Pd4Bi3 (I4/mmm)

The starting structure is a calculated one from the Alexandria database (agm003290008).

How was it computed?
Structure relaxed by PBEsol in a DFT program. Also run on that structure: the hybrid HSE06. Relaxed separately: the machine-learned potential MACE-MPA-0 and r2SCAN.

Computing times, on virtual CPUs of a shared Intel Xeon server
Method | k-points | One run
PBEsol | 10×10×10 | 77 s on 2 CPUs
r2SCAN | 10×10×10 | 73 s on 2 CPUs
HSE06 | 10×10×10 | 2.8 min on 16 CPUs
HSE03 | 10×10×10 | 2.2 min on 16 CPUs
MACE-MPA-0 | n/a | under 1 s on 1 CPU
One run is the wall time to compute the 7-atom cell from scratch, at fixed geometry with those k-points, plus any analysis of its bands, orbitals and charges, which differs between methods.

HSE06 tends to make a metal's bands too wide and its moments too large, so a GGA is often nearer to measurement. The density of states is a broadened average over interpolated bands, and can be 20% or more from the value at the Fermi level itself.

What does the calculation predict?
Property | PBEsol | HSE06 | MACE-MPA-0 | r2SCAN
Formation energy (eV/atom) | −0.252 | n/a | −0.265 | −0.203
Volume per atom (Å³) | 19.55 | n/a | 20.61 | 20.12
Bulk modulus (GPa) | 119 | n/a | 93 | 109
Density of states at E_F (states/eV per atom) | 0.33 | 0.26 | n/a | 0.32
Shear modulus (GPa) | 27 | n/a | 19 | 22
Debye temperature from elasticity (K) | 180 | n/a | 155 | 166
Highest phonon at Γ (cm⁻¹) | 139 | n/a | 119 | 131

It has no band gap in PBEsol, and the states at the Fermi level are mainly Bi p and Pd d. It has none in HSE06 or HSE03 either.

What is known of its stability?
At 0 K, PBEsol finds no imaginary vibration at the zone centre, though MACE-MPA-0 finds it unstable, with imaginary vibration in a supercell of 28 atoms (down to 41i cm⁻¹).

Where are the atoms?
data_Pd4Bi3
_symmetry_space_group_name_H-M 'I4/mmm'
_symmetry_Int_Tables_number 139
_cell_length_a 3.519
_cell_length_b 3.519
_cell_length_c 22.107
_cell_angle_alpha 90
_cell_angle_beta 90
_cell_angle_gamma 90
loop_
_atom_site_label
_atom_site_fract_x
_atom_site_fract_y
_atom_site_fract_z
Pd1 0 0 0.2827
Pd2 0 0 0.4217
Bi1 0 0 0
Bi2 0 0 0.1534